Relaxed structures: PbSrNb2O6

In PbSrNb2O6, one O atom in 18 (2-fold site) was replaced by N or P. All runs used one cell of 30 atoms, in which the atoms and the lattice relaxed.

PbSrNb2O6 (Cmmm), relaxed in r2SCAN (VASP):
{"group": "Cmmm", "cell": {"a": 5.726, "b": 5.729, "c": 8.09}, "sites": [["Nb", "4l", 0, 0.5, 0.2521], ["O", "2b", 0, 0.5, 0], ["O", "2c", 0, 0.5, 0.5], ["O", "8m", 0.25, 0.25, 0.2553], ["Pb", "2a", 0, 0, 0], ["Sr", "2d", 0, 0, 0.5]]}

PbSrNb2O6 (Cmmm), relaxed in PBE (VASP):
{"group": "Cmmm", "cell": {"a": 5.758, "b": 5.762, "c": 8.14}, "sites": [["Nb", "4l", 0, 0.5, 0.2522], ["O", "2b", 0, 0.5, 0], ["O", "2c", 0, 0.5, 0.5], ["O", "8m", 0.25, 0.25, 0.2558], ["Pb", "2a", 0, 0, 0], ["Sr", "2d", 0, 0, 0.5]]}

N substituting for O (2-fold site) in PbSrNb2O6 (Cmmm), 1 in 18, relaxed in r2SCAN (VASP):
{"group": "Cmmm", "cell": {"a": 5.71, "b": 17.156, "c": 8.126}, "sites": [["N", "2b", 0, 0.5, 0], ["Nb", "4l", 0, 0.5, 0.2507], ["Nb", "8n", 0, 0.1681, 0.2513], ["O", "2c", 0, 0.5, 0.5], ["O", "4i", 0, 0.1597, 0], ["O", "4j", 0, 0.1719, 0.5], ["O", "8m", 0.25, 0.25, 0.2504], ["O", "16r", 0.2493, 0.0842, 0.2617], ["Pb", "2a", 0, 0, 0], ["Pb", "4i", 0, 0.3482, 0], ["Sr", "2d", 0, 0, 0.5], ["Sr", "4j", 0, 0.3345, 0.5]]}

N substituting for O (2-fold site) in PbSrNb2O6 (Cmmm), 1 in 18, relaxed in PBE (VASP):
{"group": "Cmmm", "cell": {"a": 5.742, "b": 17.258, "c": 8.176}, "sites": [["N", "2b", 0, 0.5, 0], ["Nb", "4l", 0, 0.5, 0.2507], ["Nb", "8n", 0, 0.1682, 0.2513], ["O", "2c", 0, 0.5, 0.5], ["O", "4i", 0, 0.1601, 0], ["O", "4j", 0, 0.1718, 0.5], ["O", "8m", 0.25, 0.25, 0.2508], ["O", "16r", 0.2492, 0.0842, 0.2618], ["Pb", "2a", 0, 0, 0], ["Pb", "4i", 0, 0.3488, 0], ["Sr", "2d", 0, 0, 0.5], ["Sr", "4j", 0, 0.3346, 0.5]]}

P substituting for O (2-fold site) in PbSrNb2O6 (Cmmm), 1 in 18, relaxed in r2SCAN (VASP):
{"group": "Cmmm", "cell": {"a": 5.687, "b": 17.087, "c": 8.512}, "sites": [["Nb", "4l", 0, 0.5, 0.2738], ["Nb", "8n", 0, 0.1663, 0.2566], ["O", "2c", 0, 0.5, 0.5], ["O", "4i", 0, 0.1551, 0], ["O", "4j", 0, 0.1806, 0.5], ["O", "8m", 0.25, 0.25, 0.2421], ["O", "16r", 0.2468, 0.0854, 0.2823], ["P", "2b", 0, 0.5, 0], ["Pb", "2a", 0, 0, 0], ["Pb", "4i", 0, 0.3327, 0], ["Sr", "2d", 0, 0, 0.5], ["Sr", "4j", 0, 0.3327, 0.5]]}

P substituting for O (2-fold site) in PbSrNb2O6 (Cmmm), 1 in 18, relaxed in PBE (VASP):
{"group": "Cmmm", "cell": {"a": 5.718, "b": 17.17, "c": 8.574}, "sites": [["Nb", "4l", 0, 0.5, 0.2742], ["Nb", "8n", 0, 0.1663, 0.2569], ["O", "2c", 0, 0.5, 0.5], ["O", "4i", 0, 0.1558, 0], ["O", "4j", 0, 0.1801, 0.5], ["O", "8m", 0.25, 0.25, 0.2439], ["O", "16r", 0.2469, 0.0852, 0.2819], ["P", "2b", 0, 0.5, 0], ["Pb", "2a", 0, 0, 0], ["Pb", "4i", 0, 0.3329, 0], ["Sr", "2d", 0, 0, 0.5], ["Sr", "4j", 0, 0.3323, 0.5]]}
